Relaxed structures: Ba2SrTi3O9

One point defect at a time was put into Ba2SrTi3O9: O vacancy (site 2 of 4); O vacancy (site 4 of 4); Ba vacancy. The perfect cell has 30 atoms. Its lattice was held, and the atoms relaxed.

Ba2SrTi3O9 (Cmm2), relaxed in r2SCAN (VASP):
{"group": "Cmm2", "cell": {"a": 5.605, "b": 16.796, "c": 4.016}, "sites": [["Ba", "4e", 0, 0.3331, 0.0025], ["O", "2b", 0, 0.5, 0.0249], ["O", "4c", 0.25, 0.25, 0.515], ["O", "4e", 0, 0.1633, 0.0243], ["O", "8f", 0.2468, 0.0817, 0.5191], ["Sr", "2a", 0, 0, 0.9938], ["Ti", "2b", 0, 0.5, 0.4889], ["Ti", "4e", 0, 0.1649, 0.4895]]}

A neutral O vacancy (site 2 of 4) in Ba2SrTi3O9 (Cmm2), 30-atom cell, spin-polarized, relaxed in r2SCAN (VASP):
{"group": "C2", "cell": {"a": 11.211, "b": 8.032, "c": 8.854, "beta": 108.46}, "sites": [["Ba", "4c", 0.1667, 0.4954, 0.667], ["Ba", "4c", 0.1668, 0.9961, 0.6672], ["O", "2b", 0, 0.2448, 0.5], ["O", "4c", 0.0807, 0.9913, 0.3302], ["O", "4c", 0.0808, 0.4968, 0.3301], ["O", "4c", 0.0828, 0.2449, 0.8365], ["O", "4c", 0.0837, 0.7447, 0.8266], ["O", "4c", 0.1616, 0.7444, 0.1566], ["O", "4c", 0.1618, 0.2447, 0.1641], ["O", "4c", 0.2452, 0.7449, 0.4997], ["O", "4c", 0.2499, 0.9945, 0], ["Sr", "2a", 0, 0.0007, 0], ["Sr", "2a", 0, 0.4913, 0], ["Ti", "4c", 0.0818, 0.247, 0.332], ["Ti", "4c", 0.0879, 0.7468, 0.3158], ["Ti", "4c", 0.2466, 0.2458, 0.0053]]}

A neutral O vacancy (site 2 of 4) in Ba2SrTi3O9 (Cmm2), 30-atom cell, spin-polarized, relaxed in PBEsol (Quantum ESPRESSO):
{"group": "C2", "cell": {"a": 11.155, "b": 7.997, "c": 8.807, "beta": 108.46}, "sites": [["Ba", "4c", 0.1673, 0.4951, 0.6675], ["Ba", "4c", 0.1676, 0.9977, 0.6678], ["O", "2b", 0, 0.244, 0.5], ["O", "4c", 0.0802, 0.9897, 0.3301], ["O", "4c", 0.0804, 0.496, 0.3304], ["O", "4c", 0.0831, 0.2448, 0.8363], ["O", "4c", 0.0842, 0.7441, 0.8243], ["O", "4c", 0.1604, 0.7414, 0.155], ["O", "4c", 0.1609, 0.244, 0.1637], ["O", "4c", 0.2443, 0.7449, 0.4996], ["O", "4c", 0.2495, 0.9933, 0.0003], ["Sr", "2a", 0, 0.0044, 0], ["Sr", "2a", 0, 0.4911, 0], ["Ti", "4c", 0.0818, 0.2492, 0.3325], ["Ti", "4c", 0.088, 0.7484, 0.3136], ["Ti", "4c", 0.2462, 0.2475, 0.0061]]}

A neutral O vacancy (site 4 of 4) in Ba2SrTi3O9 (Cmm2), 30-atom cell, spin-polarized, relaxed in r2SCAN (VASP):
29
Lattice="5.6054 0 4.016 -5.6054 0 4.016 2.8027 -8.3982 0" pbc="T T T"
Sr 0.013 -0.028 0.056
O 1.404 -7.016 2.048
O 4.223 -6.996 2.048
Ti 2.787 -5.633 2.038
O -1.411 -4.2 2.048
O 1.39 -4.197 2.046
O 4.171 -4.166 2.047
Ti 0.005 -2.782 2.044
O -1.376 -1.364 2.047
O 1.378 -1.362 2.049
Ti 2.732 -0.077 2.038
Ti -2.787 -0.013 2.035
O 5.646 -8.362 4.031
O -2.845 -5.694 4.026
Ba 5.599 -5.59 4.046
Sr 0.013 -0.027 4.027
O 0.044 -8.361 4.089
O 2.76 -5.696 4.091
Ba -0.007 -5.59 4.057
Ba -2.799 -2.803 4.053
Ba 2.807 -2.803 4.051
O 0 -2.742 4.054
O 5.606 -2.743 4.058
O 4.084 -7.074 6.065
Ti 2.89 -5.556 6.056
O 1.375 -4.247 6.063
Ti 0.014 -2.774 6.061
O 1.43 -1.402 6.065
O -1.329 -1.248 6.065

A neutral O vacancy (site 4 of 4) in Ba2SrTi3O9 (Cmm2), 30-atom cell, spin-polarized, relaxed in PBEsol (Quantum ESPRESSO):
29
Lattice="5.5775 0 3.9983 -5.5775 0 3.9983 2.7887 -8.3542 0" pbc="T T T"
Sr 0.021 -0.036 0.063
O 1.394 -6.976 2.04
O 4.203 -6.952 2.039
Ti 2.778 -5.613 2.031
O -1.415 -4.171 2.039
O 1.379 -4.172 2.037
O 4.145 -4.138 2.038
Ti 0.011 -2.773 2.035
O -1.37 -1.353 2.038
O 1.359 -1.339 2.041
Ti 2.718 -0.091 2.027
Ti -2.768 -0.019 2.024
O 5.621 -8.316 4.011
O -2.835 -5.671 4.004
Ba -0.008 -5.559 4.039
Ba 5.569 -5.56 4.029
Ba -2.782 -2.792 4.035
Ba 2.795 -2.791 4.034
O 0 -2.724 4.035
O 5.578 -2.724 4.041
Sr 0.019 -0.035 4.001
O 0.047 -8.315 4.074
O 2.742 -5.673 4.076
O 4.048 -7.043 6.038
Ti 2.889 -5.526 6.031
O 1.362 -4.226 6.036
Ti 0.023 -2.765 6.034
O 1.424 -1.395 6.038
O -1.315 -1.222 6.039

A neutral Ba vacancy in Ba2SrTi3O9 (Cmm2), 30-atom cell, relaxed in r2SCAN (VASP):
29
Lattice="5.6054 0 4.016 -5.6054 0 4.016 2.8027 -8.3982 0" pbc="T T T"
Ti 2.801 -5.548 1.942
Ti 0.03 -2.743 1.939
O -1.389 -4.235 2.03
O -1.358 -1.357 2.048
O 1.42 -7.031 2.09
O 4.189 -7.04 2.075
O 1.389 -4.231 2.096
O 4.219 -4.235 2.101
O 1.354 -1.352 2.117
Sr 2.775 -8.383 4.009
Ba -0.026 -5.565 4.032
Ba 5.632 -5.597 4.032
Ba 2.804 -2.794 4.036
Sr -5.57 -0.019 4.007
O -0.006 -8.37 4.097
O -2.803 -5.716 4.098
O 2.803 -5.663 4.121
O 0.035 -2.746 4.123
O 5.567 -2.743 4.122
O 2.803 -0.008 4.126
Ti 2.811 -5.529 6.026
O 1.386 -4.232 6.048
Ti -0.021 -2.753 5.956
Ti -2.794 -0.033 5.951
Ti 2.801 -0.046 6.028
O 1.406 -7.051 6.087
O 4.188 -7.041 6.1
O -1.363 -1.356 6.13
O 1.355 -1.356 6.065

A neutral Ba vacancy in Ba2SrTi3O9 (Cmm2), 30-atom cell, relaxed in PBEsol (Quantum ESPRESSO):
29
Lattice="5.5775 0 3.9983 -5.5775 0 3.9983 2.7887 -8.3542 0" pbc="T T T"
Ti 2.784 -5.527 1.933
Ti 0.03 -2.726 1.927
O -1.382 -4.211 2.022
O -1.352 -1.35 2.045
O 1.416 -6.994 2.088
O 4.167 -7.003 2.073
O 1.383 -4.207 2.088
O 4.199 -4.212 2.095
O 1.347 -1.341 2.114
Sr 2.759 -8.341 3.983
Ba 5.604 -5.566 4.014
Ba -0.027 -5.536 4.014
Ba 2.789 -2.78 4.018
Sr -5.541 -0.02 3.979
O -0.007 -8.327 4.08
O -2.789 -5.695 4.081
O 2.79 -5.641 4.102
O 0.03 -2.728 4.103
O 5.544 -2.723 4.102
O 2.793 -0.004 4.107
Ti -0.024 -2.74 5.926
Ti -2.779 -0.028 5.923
Ti 2.797 -5.503 5.993
O 1.38 -4.207 6.023
O 1.349 -1.349 6.041
Ti 2.783 -0.046 5.995
O 1.402 -7.014 6.063
O 4.166 -7.005 6.076
O -1.356 -1.347 6.107
